Relaxed structures: InAl2N3

Films of InAl2N3 with (110) faces were cut to different thicknesses. Each has the bulk's composition, and bare surfaces. Indices refer to the conventional cell of the ordered crystal (Cmc21). The in-plane lattice was held at the bulk's, and all atoms relaxed.

The (110) surface of InAl2N3 (Cmc21), 4.9 Å film, relaxed in r2SCAN (VASP):
12
Lattice="5.6289 0 0 0 5.1987 0 0 0 16.283" pbc="T T F"
N 3.948 1.806 6.56
In 2.009 2.583 6.562
N 1.936 4.673 6.628
Al 3.649 0.052 6.771
N 4.764 4.419 8.003
Al 4.71 2.52 8.137
Al 0.885 5.119 8.146
N 0.831 1.82 8.28
Al 1.946 2.651 9.512
N 3.659 2.074 9.655
N 1.647 4.405 9.723
In 3.586 5.183 9.721

The (110) surface of InAl2N3 (Cmc21), 4.9 Å film, relaxed in PBE (Quantum ESPRESSO):
12
Lattice="5.6716 0 0 0 5.248 0 0 0 16.283" pbc="T T F"
N 3.98 1.821 6.544
In 2.029 2.614 6.542
N 1.947 4.717 6.608
Al 3.671 0.055 6.776
N 4.804 4.456 8.003
Al 4.743 2.542 8.139
Al 0.895 5.166 8.144
N 0.834 1.832 8.28
Al 1.967 2.679 9.507
N 3.69 2.093 9.675
N 1.658 4.445 9.739
In 3.608 5.238 9.741

The (110) surface of InAl2N3 (Cmc21), 9.8 Å film, relaxed in r2SCAN (VASP):
24
Lattice="5.6289 0 0 0 5.1987 0 0 0 21.1848" pbc="T T F"
N 3.936 1.815 6.552
In 2.009 2.593 6.668
N 1.953 4.672 6.687
Al 3.654 0.065 6.782
N 4.784 4.431 7.976
Al 4.72 2.539 8.072
Al 0.893 5.141 8.144
N 0.823 1.836 8.317
N 3.638 2.11 9.6
Al 1.803 2.548 9.792
N 1.632 4.443 9.779
In 3.692 5.113 9.757
N 1.132 1.844 11.406
In 4.701 2.514 11.428
Al 0.96 5.147 11.393
N 4.754 4.709 11.584
N 1.941 4.436 12.868
Al 1.871 2.542 13.04
Al 3.672 5.138 13.112
N 3.608 1.832 13.209
Al 4.739 2.664 14.403
N 0.81 2.072 14.498
In 0.755 5.193 14.517
N 4.457 4.414 14.633

The (110) surface of InAl2N3 (Cmc21), 9.8 Å film, relaxed in PBE (Quantum ESPRESSO):
24
Lattice="5.6716 0 0 0 5.248 0 0 0 21.1848" pbc="T T F"
N 3.967 1.83 6.519
In 2.028 2.623 6.634
N 1.965 4.715 6.652
Al 3.676 0.069 6.765
N 4.825 4.469 7.954
Al 4.755 2.562 8.054
Al 0.903 5.189 8.126
N 0.829 1.851 8.297
N 3.666 2.128 9.593
Al 1.817 2.573 9.783
N 1.644 4.484 9.774
In 3.72 5.166 9.751
N 1.141 1.86 11.41
In 4.736 2.542 11.434
Al 0.968 5.197 11.402
N 4.79 4.752 11.592
N 1.956 4.475 12.887
Al 1.882 2.565 13.059
Al 3.701 5.186 13.131
N 3.632 1.845 13.231
Al 4.781 2.693 14.42
N 0.82 2.091 14.533
In 0.757 5.247 14.551
N 4.49 4.454 14.665

The (110) surface of InAl2N3 (Cmc21), 14.7 Å film, relaxed in r2SCAN (VASP):
36
Lattice="5.6289 0 0 0 5.1987 0 0 0 26.0866" pbc="T T F"
N 3.935 1.818 6.577
In 2.007 2.598 6.678
N 1.951 4.676 6.694
Al 3.652 0.068 6.801
N 4.782 4.434 7.997
Al 4.719 2.541 8.098
Al 0.893 5.144 8.155
N 0.824 1.839 8.328
N 3.643 2.114 9.632
Al 1.804 2.551 9.799
N 1.634 4.447 9.787
In 3.695 5.117 9.778
N 1.12 1.843 11.41
Al 0.964 5.148 11.404
In 4.696 2.518 11.482
N 4.765 4.707 11.607
N 1.95 4.443 12.856
Al 1.877 2.55 12.992
Al 3.684 5.149 13.095
N 3.611 1.844 13.23
N 0.796 2.107 14.48
In 0.865 5.118 14.605
Al 4.598 2.549 14.683
N 4.441 4.443 14.677
N 3.928 1.848 16.3
In 1.867 2.518 16.309
Al 3.757 5.151 16.288
N 1.918 4.714 16.455
N 4.737 4.439 17.759
Al 4.668 2.545 17.932
Al 0.843 5.141 17.988
N 0.779 1.835 18.09
Al 1.91 2.667 19.286
N 3.61 2.077 19.393
In 3.554 5.197 19.408
N 1.627 4.417 19.51

The (110) surface of InAl2N3 (Cmc21), 14.7 Å film, relaxed in PBE (Quantum ESPRESSO):
36
Lattice="5.6716 0 0 0 5.248 0 0 0 26.0866" pbc="T T F"
N 3.966 1.833 6.526
In 2.027 2.626 6.628
N 1.964 4.718 6.644
Al 3.674 0.071 6.767
N 4.823 4.472 7.958
Al 4.754 2.564 8.062
Al 0.903 5.192 8.119
N 0.83 1.854 8.292
N 3.671 2.132 9.607
Al 1.818 2.576 9.773
N 1.646 4.487 9.765
In 3.723 5.171 9.755
N 1.129 1.86 11.397
Al 0.971 5.198 11.392
In 4.732 2.548 11.47
N 4.802 4.75 11.598
N 1.965 4.485 12.855
Al 1.891 2.576 12.991
Al 3.712 5.2 13.096
N 3.638 1.861 13.232
N 0.802 2.126 14.489
In 0.872 5.172 14.616
Al 4.633 2.574 14.694
N 4.474 4.484 14.689
N 3.958 1.863 16.322
In 1.881 2.547 16.332
Al 3.785 5.2 16.313
N 1.933 4.756 16.479
N 4.774 4.478 17.794
Al 4.701 2.568 17.967
Al 0.85 5.188 18.024
N 0.781 1.848 18.128
Al 1.93 2.695 19.319
N 3.64 2.094 19.443
In 3.577 0.002 19.459
N 1.638 4.457 19.56
